Relaxed structures: NaLiTa2O6

In NaLiTa2O6, one Na atom in 4 was replaced by Mg or K. All runs used one cell of 40 atoms, in which the atoms and the lattice relaxed.

Mg substituting for Na in NaLiTa2O6 (R3), 1 in 4, spin-polarized, relaxed in PBE (VASP):
{"group": "R3", "cell": {"a": 10.719, "c": 13.889}, "sites": [["Li", "3a", 0, 0, 0.7159], ["Li", "9b", 0.1641, 0.3341, 0.0574], ["Mg", "3a", 0, 0, 0.2162], ["Na", "9b", 0.0051, 0.4996, 0.2436], ["O", "9b", 0.0009, 0.8123, 0.2617], ["O", "9b", 0.0013, 0.2038, 0.7619], ["O", "9b", 0.0275, 0.6685, 0.4277], ["O", "9b", 0.0303, 0.1683, 0.4335], ["O", "9b", 0.0411, 0.869, 0.9296], ["O", "9b", 0.0488, 0.3731, 0.9335], ["O", "9b", 0.1587, 0.0272, 0.0984], ["O", "9b", 0.1653, 0.1206, 0.6009], ["Ta", "3a", 0, 0, 0.0032], ["Ta", "3a", 0, 0, 0.5067], ["Ta", "9b", 0.0045, 0.5005, 0.0083], ["Ta", "9b", 0.165, 0.8316, 0.8382]]}

K substituting for Na in NaLiTa2O6 (R3), 1 in 4, relaxed in PBE (VASP):
{"group": "R3", "cell": {"a": 10.913, "c": 13.926}, "sites": [["K", "3a", 0, 0, 0.2551], ["Li", "3a", 0, 0, 0.7122], ["Li", "9b", 0.0039, 0.4985, 0.7108], ["Na", "9b", 0.1657, 0.8312, 0.5759], ["O", "9b", 0.0405, 0.1686, 0.4296], ["O", "9b", 0.0415, 0.6683, 0.4317], ["O", "9b", 0.0519, 0.3818, 0.9336], ["O", "9b", 0.0532, 0.8832, 0.934], ["O", "9b", 0.1078, 0.6725, 0.9341], ["O", "9b", 0.1334, 0.4643, 0.431], ["O", "9b", 0.1599, 0.1144, 0.5996], ["O", "9b", 0.1684, 0.0388, 0.0966], ["Ta", "3a", 0, 0, 0.0061], ["Ta", "3a", 0, 0, 0.5009], ["Ta", "9b", 0.0027, 0.5008, 0.5017], ["Ta", "9b", 0.1671, 0.8302, 0.3384]]}
